Relaxed structures: Cu3SSe2

In Cu3SSe2, one Se atom in 12 was replaced by P or Cl. All runs used one cell of 36 atoms, in which the atoms and the lattice relaxed.

P substituting for Se in Cu3SSe2 (Cmcm), 1 in 12, relaxed in PBE:
36
Lattice="5.764 3.4507 0.0024 -5.764 3.4507 0.0024 0 0.0119 17.0903" pbc="T T T"
Se -1.922 3.363 1.211
Se 1.921 3.36 1.21
Se 0.001 6.814 1.214
Cu -3.843 4.526 2.046
Cu 0.001 4.524 2.037
Cu 3.842 4.524 2.037
S -1.926 1.666 4.282
S 1.921 1.673 4.291
Cu -3.843 2.874 4.293
Cu -0.004 2.868 4.29
Cu 3.846 2.868 4.29
S 0.005 5.116 4.285
Cu 0.004 4.549 6.533
Cu 3.839 4.549 6.533
Cu -3.843 4.576 6.541
Se -1.92 3.39 7.353
Se -0.001 6.841 7.356
Se 1.921 3.407 7.483
P 1.921 3.509 9.725
Se -0.008 0.044 9.754
Se -1.913 3.495 9.756
Cu 0.123 2.397 10.52
Cu 3.719 2.397 10.52
Cu 1.921 5.653 10.5
S -0.006 1.815 12.803
Cu -3.843 4.071 12.804
Cu 0.013 4.064 12.794
Cu 3.829 4.064 12.794
S -1.915 5.265 12.805
S 1.921 5.28 12.819
Cu -3.843 2.384 15.068
Cu 0 2.384 15.053
Cu 3.842 2.384 15.053
Se -0.001 0.098 15.886
Se -1.921 3.549 15.888
Se 1.921 3.545 15.886

Cl substituting for Se in Cu3SSe2 (Cmcm), 1 in 12, relaxed in PBE:
36
Lattice="5.7707 3.4614 0.0112 -5.7707 3.4614 0.0112 0 0.0549 17.2437" pbc="T T T"
Se -1.904 3.37 1.216
Se 1.924 3.377 1.231
Se -0.02 6.831 1.228
Cu -3.847 4.518 1.979
Cu 0.008 4.55 2.074
Cu 3.839 4.55 2.074
S 1.924 1.65 4.206
S -1.883 1.737 4.283
Cu -3.847 2.875 4.257
S -0.041 5.199 4.294
Cu 0.058 2.938 4.397
Cu 3.79 2.938 4.397
Cu -3.847 4.511 6.506
Cu 0.008 4.56 6.564
Cu 3.839 4.56 6.564
Se 1.924 3.343 7.064
Se -1.922 3.375 7.408
Se -0.002 6.836 7.419
Se 0.012 0.105 9.833
Se -1.936 3.566 9.844
Cl 1.924 3.537 10.059
Cu -0.042 2.387 10.713
Cu 3.889 2.387 10.713
Cu -3.847 2.423 10.756
S 0.004 1.856 12.959
Cu -3.847 4.106 12.981
Cu -0.013 4.112 13.004
Cu 3.861 4.112 13.004
S -1.927 5.317 12.97
S 1.924 5.311 12.999
Cu -3.847 2.446 15.226
Cu 0.012 2.434 15.215
Cu 3.835 2.434 15.215
Se -0.01 0.138 16.033
Se -1.914 3.6 16.044
Se 1.924 3.612 16.058
